Relaxed structures: CaSi2

In CaSi2, one Ca atom in 8 was replaced by Na, Sc or Sr. All runs used one cell of 24 atoms, in which the atoms and the lattice relaxed.

Na substituting for Ca in CaSi2 (R-3m), 1 in 8, relaxed in r2SCAN (VASP):
{"group": "R3m", "cell": {"a": 7.7, "c": 30.775}, "sites": [["Ca", "3a", 0, 0, 0.4192], ["Ca", "9b", 0.0007, 0.5004, 0.5811], ["Ca", "9b", 0.0016, 0.5008, 0.4189], ["Na", "3a", 0, 0, 0.5824], ["Si", "3a", 0, 0, 0.1515], ["Si", "3a", 0, 0, 0.3184], ["Si", "3a", 0, 0, 0.6816], ["Si", "3a", 0, 0, 0.8464], ["Si", "9b", 0.0003, 0.5001, 0.847], ["Si", "9b", 0.0006, 0.5003, 0.6824], ["Si", "9b", 0.0006, 0.5003, 0.1526], ["Si", "9b", 0.167, 0.334, 0.6515]]}

Sc substituting for Ca in CaSi2 (R-3m), 1 in 8, relaxed in r2SCAN (VASP):
{"group": "R3m", "cell": {"a": 7.726, "c": 29.657}, "sites": [["Ca", "3a", 0, 0, 0.5802], ["Ca", "9b", 0.0011, 0.5005, 0.4211], ["Ca", "9b", 0.0034, 0.5017, 0.5791], ["Sc", "3a", 0, 0, 0.4191], ["Si", "3a", 0, 0, 0.1542], ["Si", "3a", 0, 0, 0.3186], ["Si", "3a", 0, 0, 0.6831], ["Si", "3a", 0, 0, 0.8404], ["Si", "9b", 0.0104, 0.5052, 0.1514], ["Si", "9b", 0.1672, 0.3343, 0.1796], ["Si", "9b", 0.1677, 0.3355, 0.6522], ["Si", "9b", 0.169, 0.3381, 0.0181]]}

Sc substituting for Ca in CaSi2 (R-3m), 1 in 8, relaxed in PBEsol (VASP):
{"group": "R3m", "cell": {"a": 7.699, "c": 29.089}, "sites": [["Ca", "3a", 0, 0, 0.5795], ["Ca", "9b", 0.0011, 0.5005, 0.4215], ["Ca", "9b", 0.0041, 0.502, 0.5785], ["Sc", "3a", 0, 0, 0.4204], ["Si", "3a", 0, 0, 0.1541], ["Si", "3a", 0, 0, 0.3179], ["Si", "3a", 0, 0, 0.6836], ["Si", "3a", 0, 0, 0.8404], ["Si", "9b", 0.0096, 0.5048, 0.1514], ["Si", "9b", 0.1671, 0.3342, 0.1794], ["Si", "9b", 0.1679, 0.3358, 0.6517], ["Si", "9b", 0.1694, 0.3387, 0.0188]]}

Sr substituting for Ca in CaSi2 (R-3m), 1 in 8, relaxed in r2SCAN (VASP):
{"group": "R3m", "cell": {"a": 7.759, "c": 30.592}, "sites": [["Ca", "3a", 0, 0, 0.5795], ["Ca", "9b", 0.1669, 0.3338, 0.7528], ["Ca", "9b", 0.1675, 0.3351, 0.9135], ["Si", "3a", 0, 0, 0.153], ["Si", "3a", 0, 0, 0.3173], ["Si", "3a", 0, 0, 0.682], ["Si", "3a", 0, 0, 0.8498], ["Si", "9b", 0.0007, 0.5003, 0.8463], ["Si", "9b", 0.0012, 0.5006, 0.317], ["Si", "9b", 0.0024, 0.5012, 0.6811], ["Si", "9b", 0.1698, 0.3395, 0.4883], ["Sr", "3a", 0, 0, 0.4215]]}
